Relaxed structures: VAgGa

In VAgGa, every V atom was replaced by Ti, Ta or W. Each began in the structure of VAgGa, and the atoms and the lattice relaxed within its symmetry.

VAgGa (P4/nmm), relaxed in LDA (GPAW):
{"group": "P4/nmm", "origin": 2, "cell": {"a": 3.082, "c": 9.054}, "sites": [["Ag", "2c", 0.25, 0.25, 0.6035], ["Ga", "2c", 0.25, 0.25, 0.2267], ["V", "2c", 0.25, 0.25, 0.9384]]}

VAgGa (P4/nmm), relaxed in HSE12 (our DFT code):
{"group": "P4/nmm", "origin": 2, "cell": {"a": 3.091, "c": 9.545}, "sites": [["Ag", "2c", 0.25, 0.25, 0.6049], ["Ga", "2c", 0.25, 0.25, 0.2171], ["V", "2c", 0.25, 0.25, 0.9394]]}

TiAgGa (P4/nmm), relaxed in PBEsol (our DFT code):
{"group": "P4/nmm", "origin": 2, "cell": {"a": 2.85, "c": 11.79}, "sites": [["Ag", "2c", 0.25, 0.25, 0.5889], ["Ga", "2c", 0.25, 0.25, 0.2494], ["Ti", "2c", 0.25, 0.25, 0.9114]]}

TiAgGa (P4/nmm), relaxed in r2SCAN+SOC (our DFT code):
{"group": "P4/nmm", "origin": 2, "cell": {"a": 2.881, "c": 11.852}, "sites": [["Ag", "2c", 0.25, 0.25, 0.5893], ["Ga", "2c", 0.25, 0.25, 0.2483], ["Ti", "2c", 0.25, 0.25, 0.9113]]}

TiAgGa (P4/nmm), relaxed in HSE06 (our DFT code):
{"group": "P4/nmm", "origin": 2, "cell": {"a": 2.934, "c": 11.562}, "sites": [["Ag", "2c", 0.25, 0.25, 0.591], ["Ga", "2c", 0.25, 0.25, 0.2449], ["Ti", "2c", 0.25, 0.25, 0.9151]]}

TaAgGa (P4/nmm), relaxed in PBEsol (our DFT code):
{"group": "P4/nmm", "origin": 2, "cell": {"a": 3.374, "c": 8.81}, "sites": [["Ag", "2c", 0.25, 0.25, 0.5928], ["Ga", "2c", 0.25, 0.25, 0.2456], ["Ta", "2c", 0.25, 0.25, 0.9246]]}

TaAgGa (P4/nmm), relaxed in r2SCAN+SOC (our DFT code):
{"group": "P4/nmm", "origin": 2, "cell": {"a": 3.383, "c": 8.959}, "sites": [["Ag", "2c", 0.25, 0.25, 0.5943], ["Ga", "2c", 0.25, 0.25, 0.241], ["Ta", "2c", 0.25, 0.25, 0.9242]]}

TaAgGa (P4/nmm), relaxed in HSE06 (our DFT code):
{"group": "P4/nmm", "origin": 2, "cell": {"a": 3.388, "c": 9.042}, "sites": [["Ag", "2c", 0.25, 0.25, 0.5965], ["Ga", "2c", 0.25, 0.25, 0.2394], ["Ta", "2c", 0.25, 0.25, 0.9264]]}

WAgGa (P4/nmm), relaxed in PBEsol (our DFT code):
{"group": "P4/nmm", "origin": 2, "cell": {"a": 3.212, "c": 9.187}, "sites": [["Ag", "2c", 0.25, 0.25, 0.5971], ["Ga", "2c", 0.25, 0.25, 0.239], ["W", "2c", 0.25, 0.25, 0.9263]]}

WAgGa (P4/nmm), relaxed in LDA (GPAW):
{"group": "P4/nmm", "origin": 2, "cell": {"a": 3.191, "c": 9.034}, "sites": [["Ag", "2c", 0.25, 0.25, 0.5965], ["Ga", "2c", 0.25, 0.25, 0.2423], ["W", "2c", 0.25, 0.25, 0.9262]]}

WAgGa (P4/nmm), relaxed in r2SCAN+SOC (our DFT code):
{"group": "P4/nmm", "origin": 2, "cell": {"a": 3.219, "c": 9.34}, "sites": [["Ag", "2c", 0.25, 0.25, 0.5972], ["Ga", "2c", 0.25, 0.25, 0.2354], ["W", "2c", 0.25, 0.25, 0.9267]]}

WAgGa (P4/nmm), relaxed in HSE12 (our DFT code):
{"group": "P4/nmm", "origin": 2, "cell": {"a": 3.22, "c": 9.389}, "sites": [["Ag", "2c", 0.25, 0.25, 0.5986], ["Ga", "2c", 0.25, 0.25, 0.2336], ["W", "2c", 0.25, 0.25, 0.9285]]}

WAgGa (P4/nmm), relaxed in HSE06 (our DFT code):
{"group": "P4/nmm", "origin": 2, "cell": {"a": 3.225, "c": 9.389}, "sites": [["Ag", "2c", 0.25, 0.25, 0.5986], ["Ga", "2c", 0.25, 0.25, 0.234], ["W", "2c", 0.25, 0.25, 0.9284]]}

TaAgGa (P4/nmm), held on the lattice of VAgGa, relaxed in r2SCAN (our DFT code):
{"group": "P4/nmm", "origin": 2, "cell": {"a": 3.12, "c": 9.335}, "sites": [["Ag", "2c", 0.25, 0.25, 0.593], ["Ga", "2c", 0.25, 0.25, 0.2467], ["Ta", "2c", 0.25, 0.25, 0.9179]]}

TaAgGa (P4/nmm), held on the lattice of VAgGa, relaxed in PBEsol (our DFT code):
{"group": "P4/nmm", "origin": 2, "cell": {"a": 3.108, "c": 9.187}, "sites": [["Ag", "2c", 0.25, 0.25, 0.593], ["Ga", "2c", 0.25, 0.25, 0.2491], ["Ta", "2c", 0.25, 0.25, 0.9182]]}

TaAgGa (P4/nmm), held on the lattice of VAgGa, relaxed in r2SCAN+SOC (our DFT code):
{"group": "P4/nmm", "origin": 2, "cell": {"a": 3.12, "c": 9.333}, "sites": [["Ag", "2c", 0.25, 0.25, 0.593], ["Ga", "2c", 0.25, 0.25, 0.2466], ["Ta", "2c", 0.25, 0.25, 0.9174]]}

TaAgGa (P4/nmm), held on the lattice of VAgGa, relaxed in HSE06 (our DFT code):
{"group": "P4/nmm", "origin": 2, "cell": {"a": 3.102, "c": 9.517}, "sites": [["Ag", "2c", 0.25, 0.25, 0.5938], ["Ga", "2c", 0.25, 0.25, 0.2446], ["Ta", "2c", 0.25, 0.25, 0.9175]]}
